Relaxed structures: TiNb2V

In TiNb2V, every Nb atom was replaced by Zr, Mo or Hf. Each began in the structure of TiNb2V, and the atoms and the lattice relaxed within its symmetry.

TiNb2V (F-43m), relaxed in AM05 (VASP):
{"group": "F-43m", "cell": {"a": 6.378}, "sites": [["Nb", "4b", 0, 0, 0.5], ["Nb", "4c", 0.25, 0.25, 0.25], ["Ti", "4a", 0, 0, 0], ["V", "4d", 0.25, 0.25, 0.75]]}

TiNb2V (F-43m), relaxed in OFR2 (VASP):
{"group": "F-43m", "cell": {"a": 6.39}, "sites": [["Nb", "4b", 0, 0, 0.5], ["Nb", "4c", 0.25, 0.25, 0.25], ["Ti", "4a", 0, 0, 0], ["V", "4d", 0.25, 0.25, 0.75]]}

TiNb2V (F-43m), relaxed in HSE12s (our DFT code):
{"group": "F-43m", "cell": {"a": 6.4}, "sites": [["Nb", "4b", 0, 0, 0.5], ["Nb", "4c", 0.25, 0.25, 0.25], ["Ti", "4a", 0, 0, 0], ["V", "4d", 0.25, 0.25, 0.75]]}

TiNb2V (F-43m), relaxed in HSE06 (our DFT code):
{"group": "F-43m", "cell": {"a": 6.401}, "sites": [["Nb", "4b", 0, 0, 0.5], ["Nb", "4c", 0.25, 0.25, 0.25], ["Ti", "4a", 0, 0, 0], ["V", "4d", 0.25, 0.25, 0.75]]}

TiZr2V (F-43m), spin-polarized, unstable to distortion according to a learned potential, relaxed in PBEsol (our DFT code):
{"group": "F-43m", "cell": {"a": 6.653}, "sites": [["Ti", "4a", 0, 0, 0], ["V", "4d", 0.25, 0.25, 0.75], ["Zr", "4b", 0, 0, 0.5], ["Zr", "4c", 0.25, 0.25, 0.25]]}

TiZr2V (F-43m), spin-polarized, unstable to distortion according to a learned potential, relaxed in AM05 (VASP):
{"group": "F-43m", "cell": {"a": 6.647}, "sites": [["Ti", "4a", 0, 0, 0], ["V", "4d", 0.25, 0.25, 0.75], ["Zr", "4b", 0, 0, 0.5], ["Zr", "4c", 0.25, 0.25, 0.25]]}

TiZr2V (F-43m), spin-polarized, unstable to distortion according to a learned potential, relaxed in OFR2 (VASP) (doubtful):
{"group": "F-43m", "cell": {"a": 6.78}, "sites": [["Ti", "4a", 0, 0, 0], ["V", "4d", 0.25, 0.25, 0.75], ["Zr", "4b", 0, 0, 0.5], ["Zr", "4c", 0.25, 0.25, 0.25]]}

TiMo2V (F-43m), relaxed in PBEsol (our DFT code):
{"group": "F-43m", "cell": {"a": 6.178}, "sites": [["Mo", "4b", 0, 0, 0.5], ["Mo", "4c", 0.25, 0.25, 0.25], ["Ti", "4a", 0, 0, 0], ["V", "4d", 0.25, 0.25, 0.75]]}

TiMo2V (F-43m), relaxed in AM05 (VASP):
{"group": "F-43m", "cell": {"a": 6.172}, "sites": [["Mo", "4b", 0, 0, 0.5], ["Mo", "4c", 0.25, 0.25, 0.25], ["Ti", "4a", 0, 0, 0], ["V", "4d", 0.25, 0.25, 0.75]]}

TiMo2V (F-43m), relaxed in OFR2 (VASP):
{"group": "F-43m", "cell": {"a": 6.203}, "sites": [["Mo", "4b", 0, 0, 0.5], ["Mo", "4c", 0.25, 0.25, 0.25], ["Ti", "4a", 0, 0, 0], ["V", "4d", 0.25, 0.25, 0.75]]}

TiMo2V (F-43m), relaxed in HSE12s (our DFT code):
{"group": "F-43m", "cell": {"a": 6.19}, "sites": [["Mo", "4b", 0, 0, 0.5], ["Mo", "4c", 0.25, 0.25, 0.25], ["Ti", "4a", 0, 0, 0], ["V", "4d", 0.25, 0.25, 0.75]]}

TiMo2V (F-43m), relaxed in HSE06 (our DFT code):
{"group": "F-43m", "cell": {"a": 6.199}, "sites": [["Mo", "4b", 0, 0, 0.5], ["Mo", "4c", 0.25, 0.25, 0.25], ["Ti", "4a", 0, 0, 0], ["V", "4d", 0.25, 0.25, 0.75]]}

TiHf2V (F-43m), spin-polarized, unstable to distortion according to a learned potential, relaxed in PBEsol (our DFT code):
{"group": "F-43m", "cell": {"a": 6.615}, "sites": [["Hf", "4b", 0, 0, 0.5], ["Hf", "4c", 0.25, 0.25, 0.25], ["Ti", "4a", 0, 0, 0], ["V", "4d", 0.25, 0.25, 0.75]]}

TiHf2V (F-43m), spin-polarized, unstable to distortion according to a learned potential, relaxed in AM05 (VASP):
{"group": "F-43m", "cell": {"a": 6.603}, "sites": [["Hf", "4b", 0, 0, 0.5], ["Hf", "4c", 0.25, 0.25, 0.25], ["Ti", "4a", 0, 0, 0], ["V", "4d", 0.25, 0.25, 0.75]]}

TiZr2V (F-43m), held on the lattice of TiNb2V, relaxed in r2SCAN (our DFT code):
{"group": "F-43m", "cell": {"a": 6.427}, "sites": [["Ti", "4a", 0, 0, 0], ["V", "4d", 0.25, 0.25, 0.75], ["Zr", "4b", 0, 0, 0.5], ["Zr", "4c", 0.25, 0.25, 0.25]]}

TiZr2V (F-43m), held on the lattice of TiNb2V, relaxed in PBEsol (our DFT code):
{"group": "F-43m", "cell": {"a": 6.365}, "sites": [["Ti", "4a", 0, 0, 0], ["V", "4d", 0.25, 0.25, 0.75], ["Zr", "4b", 0, 0, 0.5], ["Zr", "4c", 0.25, 0.25, 0.25]]}

TiZr2V (F-43m), held on the lattice of TiNb2V, relaxed in AM05 (VASP):
{"group": "F-43m", "cell": {"a": 6.378}, "sites": [["Ti", "4a", 0, 0, 0], ["V", "4d", 0.25, 0.25, 0.75], ["Zr", "4b", 0, 0, 0.5], ["Zr", "4c", 0.25, 0.25, 0.25]]}

TiZr2V (F-43m), held on the lattice of TiNb2V, relaxed in OFR2 (VASP):
{"group": "F-43m", "cell": {"a": 6.39}, "sites": [["Ti", "4a", 0, 0, 0], ["V", "4d", 0.25, 0.25, 0.75], ["Zr", "4b", 0, 0, 0.5], ["Zr", "4c", 0.25, 0.25, 0.25]]}

TiZr2V (F-43m), held on the lattice of TiNb2V, relaxed in HSE12s (our DFT code):
{"group": "F-43m", "cell": {"a": 6.4}, "sites": [["Ti", "4a", 0, 0, 0], ["V", "4d", 0.25, 0.25, 0.75], ["Zr", "4b", 0, 0, 0.5], ["Zr", "4c", 0.25, 0.25, 0.25]]}

TiZr2V (F-43m), held on the lattice of TiNb2V, relaxed in HSE06 (our DFT code):
{"group": "F-43m", "cell": {"a": 6.401}, "sites": [["Ti", "4a", 0, 0, 0], ["V", "4d", 0.25, 0.25, 0.75], ["Zr", "4b", 0, 0, 0.5], ["Zr", "4c", 0.25, 0.25, 0.25]]}
